Relaxed structures: FeCoGa2

In FeCoGa2, a fraction x of the Fe atoms was replaced by Ru. Every composition used one cell of 12 atoms with 3 of these sites, and the atoms and the lattice relaxed.

FeCoGa2 (C2/m), spin-polarized, relaxed in r2SCAN (our DFT code) (doubtful):
{"group": "C2/m", "cell": {"a": 5.766, "b": 5.77, "c": 2.917, "beta": 90.02}, "sites": [["Co", "2b", 0, 0.5, 0], ["Fe", "2a", 0, 0, 0], ["Ga", "4f", 0.25, 0.25, 0.5]]}

FeCoGa2 (C2/m), spin-polarized, relaxed in PBEsol (our DFT code) (doubtful: two programs disagree under PBEsol):
{"group": "C2/m", "cell": {"a": 5.687, "b": 5.686, "c": 2.845, "beta": 90.02}, "sites": [["Co", "2b", 0, 0.5, 0], ["Fe", "2a", 0, 0, 0], ["Ga", "4f", 0.25, 0.25, 0.5]]}

FeCoGa2 (C2/m), spin-polarized, relaxed in SOGGA11 (VASP):
{"group": "C2/m", "cell": {"a": 5.865, "b": 5.857, "c": 2.932, "beta": 90.05}, "sites": [["Co", "2b", 0, 0.5, 0], ["Fe", "2a", 0, 0, 0], ["Ga", "4f", 0.25, 0.25, 0.5]]}

FeCoGa2 (C2/m), spin-polarized, relaxed in r2SCAN+rVV10 (our DFT code) (doubtful):
{"group": "C2/m", "cell": {"a": 5.51, "b": 5.509, "c": 3.189, "beta": 90.06}, "sites": [["Co", "2b", 0, 0.5, 0], ["Fe", "2a", 0, 0, 0], ["Ga", "4f", 0.25, 0.25, 0.5]]}

Fe2RuCo3Ga6 (C2/m), spin-polarized, relaxed in PBEsol (our DFT code):
{"group": "C2/m", "cell": {"a": 8.148, "b": 5.728, "c": 6.407, "beta": 108.02}, "sites": [["Co", "2b", 0, 0.5, 0], ["Co", "4i", 0.1652, 0, 0.6647], ["Fe", "4i", 0.1661, 0.5, 0.6668], ["Ga", "4e", 0.25, 0.25, 0], ["Ga", "8j", 0.0854, 0.2549, 0.339], ["Ru", "2a", 0, 0, 0]]}

Fe2RuCo3Ga6 (C2/m), spin-polarized, relaxed in SOGGA11 (VASP):
{"group": "C2/m", "cell": {"a": 8.356, "b": 5.885, "c": 6.589, "beta": 108.09}, "sites": [["Co", "2b", 0, 0.5, 0], ["Co", "4i", 0.1672, 0, 0.6648], ["Fe", "4i", 0.1655, 0.5, 0.6641], ["Ga", "4e", 0.25, 0.25, 0], ["Ga", "8j", 0.0835, 0.2521, 0.3359], ["Ru", "2a", 0, 0, 0]]}

Fe2RuCo3Ga6 (C2/m), spin-polarized, relaxed in r2SCAN+rVV10 (our DFT code) (doubtful):
{"group": "C2/m", "cell": {"a": 8.086, "b": 5.979, "c": 6.449, "beta": 109.6}, "sites": [["Co", "2b", 0, 0.5, 0], ["Co", "4i", 0.1661, 0, 0.6659], ["Fe", "4i", 0.1482, 0.5, 0.6497], ["Ga", "4e", 0.25, 0.25, 0], ["Ga", "8j", 0.0892, 0.2451, 0.3343], ["Ru", "2a", 0, 0, 0]]}

FeRu2Co3Ga6 (C2/m), relaxed in PBEsol (our DFT code) (doubtful: two programs disagree under PBEsol):
{"group": "C2/m", "cell": {"a": 8.235, "b": 5.768, "c": 6.461, "beta": 107.64}, "sites": [["Co", "2c", 0, 0, 0.5], ["Co", "4i", 0.1688, 0.5, 0.1692], ["Fe", "2d", 0, 0.5, 0.5], ["Ga", "4f", 0.25, 0.25, 0.5], ["Ga", "8j", 0.0798, 0.2543, 0.8272], ["Ru", "4i", 0.168, 0, 0.1659]]}

FeRu2Co3Ga6 (C2/m), relaxed in SOGGA11 (VASP):
{"group": "C2/m", "cell": {"a": 8.419, "b": 5.905, "c": 6.62, "beta": 107.72}, "sites": [["Co", "2c", 0, 0, 0.5], ["Co", "4i", 0.1677, 0.5, 0.169], ["Fe", "2d", 0, 0.5, 0.5], ["Ga", "4f", 0.25, 0.25, 0.5], ["Ga", "8j", 0.0816, 0.2527, 0.8307], ["Ru", "4i", 0.1682, 0, 0.1685]]}

FeRu2Co3Ga6 (C2/m), relaxed in r2SCAN+rVV10 (our DFT code):
{"group": "C2/m", "cell": {"a": 8.227, "b": 5.766, "c": 6.456, "beta": 107.67}, "sites": [["Co", "2c", 0, 0, 0.5], ["Co", "4i", 0.1685, 0.5, 0.169], ["Fe", "2d", 0, 0.5, 0.5], ["Ga", "4f", 0.25, 0.25, 0.5], ["Ga", "8j", 0.0797, 0.2543, 0.8271], ["Ru", "4i", 0.1682, 0, 0.1661]]}

FeRu2Co3Ga6 (C2/m), relaxed in HSE06 (our DFT code):
{"group": "C2/m", "cell": {"a": 8.24, "b": 5.777, "c": 6.476, "beta": 107.77}, "sites": [["Co", "2c", 0, 0, 0.5], ["Co", "4i", 0.1678, 0.5, 0.1684], ["Fe", "2d", 0, 0.5, 0.5], ["Ga", "4f", 0.25, 0.25, 0.5], ["Ga", "8j", 0.0804, 0.2536, 0.8276], ["Ru", "4i", 0.1684, 0, 0.168]]}

RuCoGa2 (C2/m), relaxed in r2SCAN (our DFT code) (doubtful: two programs disagree under PBEsol):
{"group": "C2/m", "cell": {"a": 5.82, "b": 5.822, "c": 2.975, "beta": 90.05}, "sites": [["Co", "2b", 0, 0.5, 0], ["Ga", "4f", 0.25, 0.25, 0.5], ["Ru", "2a", 0, 0, 0]]}

RuCoGa2 (C2/m), relaxed in PBEsol (our DFT code) (doubtful: two programs disagree under PBEsol):
{"group": "C2/m", "cell": {"a": 5.805, "b": 5.805, "c": 2.969, "beta": 90.05}, "sites": [["Co", "2b", 0, 0.5, 0], ["Ga", "4f", 0.25, 0.25, 0.5], ["Ru", "2a", 0, 0, 0]]}

RuCoGa2 (C2/m), relaxed in SOGGA11 (VASP):
{"group": "C2/m", "cell": {"a": 5.93, "b": 5.928, "c": 3.024, "beta": 90.03}, "sites": [["Co", "2b", 0, 0.5, 0], ["Ga", "4f", 0.25, 0.25, 0.5], ["Ru", "2a", 0, 0, 0]]}

RuCoGa2 (C2/m), relaxed in r2SCAN+rVV10 (our DFT code):
{"group": "C2/m", "cell": {"a": 5.802, "b": 5.804, "c": 2.966, "beta": 90.05}, "sites": [["Co", "2b", 0, 0.5, 0], ["Ga", "4f", 0.25, 0.25, 0.5], ["Ru", "2a", 0, 0, 0]]}

RuCoGa2 (C2/m), relaxed in HSE06 (our DFT code):
{"group": "C2/m", "cell": {"a": 5.814, "b": 5.812, "c": 2.972, "beta": 90.04}, "sites": [["Co", "2b", 0, 0.5, 0], ["Ga", "4f", 0.25, 0.25, 0.5], ["Ru", "2a", 0, 0, 0]]}
